Relaxed structures: Ni7As2Te

The amount of Zn in Ni7As2Te was varied, by putting it in place of one Ni atom (12-fold site) in cells of 50, 20 and 10 atoms. In each cell the atoms and the lattice relaxed.

Ni7As2Te (I4/mmm), relaxed in HSE06:
{"group": "I4/mmm", "cell": {"a": 3.818, "c": 17.717}, "sites": [["As", "4e", 0, 0, 0.1719], ["Ni", "2a", 0, 0, 0], ["Ni", "4d", 0, 0.5, 0.25], ["Ni", "8g", 0, 0.5, 0.0994], ["Te", "2b", 0, 0, 0.5]]}

Zn substituting for Ni (12-fold site) in Ni7As2Te (I4/mmm), 2.86% Zn, relaxed in r2SCAN:
{"group": "I4/m", "cell": {"a": 8.625, "c": 17.682}, "sites": [["As", "4e", 0, 0, 0.1747], ["As", "16i", 0.101, 0.2996, 0.3264], ["Ni", "4d", 0, 0.5, 0.25], ["Ni", "8g", 0, 0.5, 0.1012], ["Ni", "8h", 0.1027, 0.2998, 0.5], ["Ni", "16i", 0.0984, 0.802, 0.0983], ["Ni", "16i", 0.0987, 0.8011, 0.3996], ["Ni", "16i", 0.0996, 0.7992, 0.2499], ["Te", "2b", 0, 0, 0.5], ["Te", "8h", 0.1042, 0.311, 0], ["Zn", "2a", 0, 0, 0]]}

Zn substituting for Ni (12-fold site) in Ni7As2Te (I4/mmm), 2.86% Zn, relaxed in PBEsol:
{"group": "I4/m", "cell": {"a": 8.584, "c": 17.625}, "sites": [["As", "4e", 0, 0, 0.1746], ["As", "16i", 0.1012, 0.2996, 0.3261], ["Ni", "4d", 0, 0.5, 0.25], ["Ni", "8g", 0, 0.5, 0.1016], ["Ni", "8h", 0.1028, 0.2999, 0.5], ["Ni", "16i", 0.0984, 0.8013, 0.3993], ["Ni", "16i", 0.099, 0.8017, 0.0985], ["Ni", "16i", 0.0995, 0.7995, 0.2498], ["Te", "2b", 0, 0, 0.5], ["Te", "8h", 0.1043, 0.3114, 0], ["Zn", "2a", 0, 0, 0]]}

Zn substituting for Ni (12-fold site) in Ni7As2Te (I4/mmm), 2.86% Zn, relaxed in HSE06:
{"group": "I4/m", "cell": {"a": 8.589, "c": 17.653}, "sites": [["As", "4e", 0, 0, 0.1749], ["As", "16i", 0.101, 0.2997, 0.3275], ["Ni", "4d", 0, 0.5, 0.25], ["Ni", "8g", 0, 0.5, 0.101], ["Ni", "8h", 0.1024, 0.2988, 0.5], ["Ni", "16i", 0.0985, 0.8034, 0.0989], ["Ni", "16i", 0.0996, 0.7993, 0.3996], ["Ni", "16i", 0.0999, 0.7988, 0.2501], ["Te", "2b", 0, 0, 0.5], ["Te", "8h", 0.1046, 0.312, 0], ["Zn", "2a", 0, 0, 0]]}

Zn substituting for Ni (12-fold site) in Ni7As2Te (I4/mmm), 7.14% Zn, relaxed in r2SCAN:
{"group": "Cmmm", "cell": {"a": 5.519, "b": 17.497, "c": 5.516}, "sites": [["As", "4i", 0, 0.1756, 0], ["As", "4j", 0, 0.3266, 0.5], ["Ni", "2c", 0, 0.5, 0.5], ["Ni", "8m", 0.25, 0.25, 0.2527], ["Ni", "16r", 0.2484, 0.0998, 0.2481], ["Te", "2b", 0, 0.5, 0], ["Te", "2d", 0, 0, 0.5], ["Zn", "2a", 0, 0, 0]]}

Zn substituting for Ni (12-fold site) in Ni7As2Te (I4/mmm), 7.14% Zn, relaxed in PBEsol:
{"group": "Cmmm", "cell": {"a": 5.494, "b": 17.435, "c": 5.49}, "sites": [["As", "4i", 0, 0.1757, 0], ["As", "4j", 0, 0.3263, 0.5], ["Ni", "2c", 0, 0.5, 0.5], ["Ni", "8m", 0.25, 0.25, 0.2523], ["Ni", "16r", 0.2487, 0.1001, 0.2486], ["Te", "2b", 0, 0.5, 0], ["Te", "2d", 0, 0, 0.5], ["Zn", "2a", 0, 0, 0]]}

Zn substituting for Ni (12-fold site) in Ni7As2Te (I4/mmm), 7.14% Zn, relaxed in HSE06:
{"group": "Cmmm", "cell": {"a": 5.497, "b": 17.484, "c": 5.493}, "sites": [["As", "4i", 0, 0.1748, 0], ["As", "4j", 0, 0.3275, 0.5], ["Ni", "2c", 0, 0.5, 0.5], ["Ni", "8m", 0.25, 0.25, 0.2527], ["Ni", "16r", 0.2481, 0.1002, 0.248], ["Te", "2b", 0, 0.5, 0], ["Te", "2d", 0, 0, 0.5], ["Zn", "2a", 0, 0, 0]]}

Zn substituting for Ni (12-fold site) in Ni7As2Te (I4/mmm), 14.3% Zn, relaxed in r2SCAN:
{"group": "I4/mmm", "cell": {"a": 3.964, "c": 17.325}, "sites": [["As", "4e", 0, 0, 0.176], ["Ni", "4d", 0, 0.5, 0.25], ["Ni", "8g", 0, 0.5, 0.1], ["Te", "2b", 0, 0, 0.5], ["Zn", "2a", 0, 0, 0]]}

Zn substituting for Ni (12-fold site) in Ni7As2Te (I4/mmm), 14.3% Zn, relaxed in PBEsol:
{"group": "I4/mmm", "cell": {"a": 3.947, "c": 17.245}, "sites": [["As", "4e", 0, 0, 0.176], ["Ni", "4d", 0, 0.5, 0.25], ["Ni", "8g", 0, 0.5, 0.1002], ["Te", "2b", 0, 0, 0.5], ["Zn", "2a", 0, 0, 0]]}

Zn substituting for Ni (12-fold site) in Ni7As2Te (I4/mmm), 14.3% Zn, relaxed in HSE06:
{"group": "I4/mmm", "cell": {"a": 3.941, "c": 17.372}, "sites": [["As", "4e", 0, 0, 0.1758], ["Ni", "4d", 0, 0.5, 0.25], ["Ni", "8g", 0, 0.5, 0.1007], ["Te", "2b", 0, 0, 0.5], ["Zn", "2a", 0, 0, 0]]}
